Cubic TiPb2TaO6 from first principles

This crystal was built from ScPb2TaO6 (Pmmm; itself made from PbTiO3 by substitution) by relaxing it anew from a structure of space group Fm-3m, then replacing Sc by Ti.

How was it computed?
VASP relaxed the cell in r2SCAN, with PBE PAW potentials (O, Ti_sv, Ta_pv, Pb_d), a 520 eV cutoff, Gaussian smearing of 0.1 eV. A copy was also relaxed with the machine-learned potential SevenNet-0.

Computing times, on virtual CPUs of a shared server
Method | k-points | One run
r2SCAN (VASP) | 7×7×7 | not given
r2SCAN (GPAW) | 7×7×7 | 7.9 min on 2 CPUs
rSCAN (VASP) | 7×7×7 | not given
SevenNet-0 | n/a | under 1 s on 1 CPU
One run is the wall time to compute the 10-atom cell from scratch, at fixed geometry with those k-points, plus any analysis of its bands, orbitals and charges, which differs between methods.

The density of states is a broadened average over interpolated bands, and can be 20% or more from the value at the Fermi level itself.

What does the calculation predict?
Method | Formation energy (eV/atom) | Volume per atom (Å³) | Bulk modulus (GPa) | Density of states at E_F (states/eV per atom)
r2SCAN | −2.447 | 12.85 | n/a | 0.30
SevenNet-0 | −2.243 | 13.18 | 175 | n/a

It has no band gap in r2SCAN, and the states at the Fermi level are mainly Ti d and Ta d.

What is known of its stability?
At 0 K, SevenNet-0 finds it unstable, with imaginary vibration at the zone centre (down to 59i cm⁻¹).

Where are the atoms?
The crystal is cubic (Fm-3m). Its primitive cell in POSCAR format:
TiPb2TaO6
1.0
0 4.0049 4.0049
4.0049 0 4.0049
4.0049 4.0049 0
O Ti Ta Pb
6 1 1 2
Direct
0.2498 0.2498 0.7502
0.7502 0.7502 0.2498
0.7502 0.2498 0.7502
0.2498 0.7502 0.2498
0.2498 0.7502 0.7502
0.7502 0.2498 0.2498
0 0 0
0.5 0.5 0.5
0.25 0.25 0.25
0.75 0.75 0.75